Magnetic moments of RbV3TaO9 (Pmn21)

The starting structure is that of KTi3NbO9 (Pmn21), with Ti replaced by V, K replaced by Rb, and Nb replaced by Ta.

Method
VASP relaxed the atoms and the lattice in PBE+U, with PBE PAW potentials (O, V_pv, Rb_sv, Ta_pv), a 520 eV cutoff, Gaussian smearing of 0.05 eV, U = 3.25 eV on V d and 6×4×2 k-points along the computed cell's own vectors. r2SCAN was run once at that geometry, with no U, from the same starting spins. The spins are collinear and spin–orbit coupling is left out, so no moment has an orbital part. An atom's moment is the part within a sphere round it, so the atoms' moments needn't add up to the cell's. In a test, such moments on V to Ni lay typically 0.2 to 0.4 μB from measured ordered moments. In a test, a search of spin orders like the one below ended with antiparallel spins for three in four known antiferromagnets, and with parallel ones for seven in eight ferromagnets.

Computing times, on virtual CPUs of a shared Intel Xeon server
Method | k-points | Work | Runs | Total CPU time
PBE+U (VASP) | 6×4×2 | 1 cell of 28 atoms, relaxed | 4 | 5.1 h
r2SCAN (VASP) | 6×4×2 | 1 cell of 28 atoms, fixed geometry | 1 | 2.2 h
A total includes any relaxation, mostly from another method's geometry, and further runs for band edges, spin states, other properties or references, whose cells and meshes can differ.

The PBE+U formation energy is against the pure elements, each relaxed by the same method but with no U on V. It includes the fitted corrections of Wang et al. (2021) that the Materials Project uses: −0.687 eV for each O and −1.700 eV for each V. In a test on known compounds, such values lay typically 0.05 eV per atom from measured enthalpies, and over 0.18 in one case of ten. It doesn't show whether the crystal is stable against other compounds.

Structure
The crystal is orthorhombic, Pmn21 (No. 31), with a = 3.884 Å, b = 6.356 Å, c = 15.073 Å. These and the sites are of the conventional cell, and the computed one has 28 atoms.

Element | Site | Position | Spin moment in PBE+U (μB) | Spin moment in r2SCAN (μB)
O | 2a | 0, 0.6492, 0.9945 | −0.01 | 0.00
O | 2a | 0, 0.6402, 0.5083 | 0.00 | 0.01
O | 2a | 0, 0.8324, 0.2496 | −0.01 | −0.01
O | 2a | 0, 0.0581, 0.4161 | −0.07 | −0.08
O | 2a | 0, 0.0679, 0.0869 | −0.10 | −0.12
O | 2a | 0, 0.4552, 0.3525 | 0.00 | 0.00
O | 2a | 0, 0.4713, 0.1487 | −0.08 | −0.10
O | 2a | 0, 0.2388, 0.9027 | 0.00 | 0.00
O | 2a | 0, 0.2326, 0.5961 | −0.03 | −0.02
V | 2a | 0, 0.2995, 0.4691 | 1.05 | 1.04
V | 2a | 0, 0.3072, 0.0371 | 1.05 | 1.00
V | 2a | 0, 0.7412, 0.1233 | 1.08 | 1.10
Rb | 2a | 0, 0.7869, 0.7470 | 0.00 | 0.00
Ta | 2a | 0, 0.7475, 0.3682 | 0.03 | 0.04

Results
Net spin moment of the 28-atom cell: PBE+U gives 6.00 μB, r2SCAN gives 6.00 μB
Formation energy: PBE+U gives −2.697 eV/atom
Volume: PBE+U gives 13.29 Å³ per atom

In PBE+U the state given has parallel spins, and a gap at the computed k-points. Its spins started with sizes of 3 μB on V. The crystal was first relaxed from a start with parallel spins, and two other patterns of signs were then tried at that geometry. The first state is the one given. The nearest other had antiparallel spins that cancel, and lay within 1 meV per atom of V of it, above or below. So small a difference leaves the true order open. The relaxation kept the symmetry of the atoms and their starting spins. Any distortions of under 0.02 Å were then averaged out.